Relaxed structures: HgZnS2

In HgZnS2, every Zn atom was replaced by Mg or Mn. Each began in the structure of HgZnS2, and the atoms and the lattice relaxed within its symmetry.

HgMnS2 (P3m1), spin-polarized, not the ground state, relaxed in PBE (VASP):
{"group": "P3m1", "cell": {"a": 4.109, "c": 6.676}, "sites": [["Hg", "1b", "1/3", "2/3", 0.508], ["Mn", "1a", 0, 0, 0.9959], ["S", "1a", 0, 0, 0.3547], ["S", "1b", "1/3", "2/3", 0.8935]]}

HgMnS2 (P3m1), held on the lattice of HgZnS2, spin-polarized, relaxed in PBE (VASP):
{"group": "P3m1", "cell": {"a": 4.023, "c": 6.686}, "sites": [["Hg", "1b", "1/3", "2/3", 0.5119], ["Mn", "1a", 0, 0, 0.9977], ["S", "1a", 0, 0, 0.3513], ["S", "1b", "1/3", "2/3", 0.8911]]}
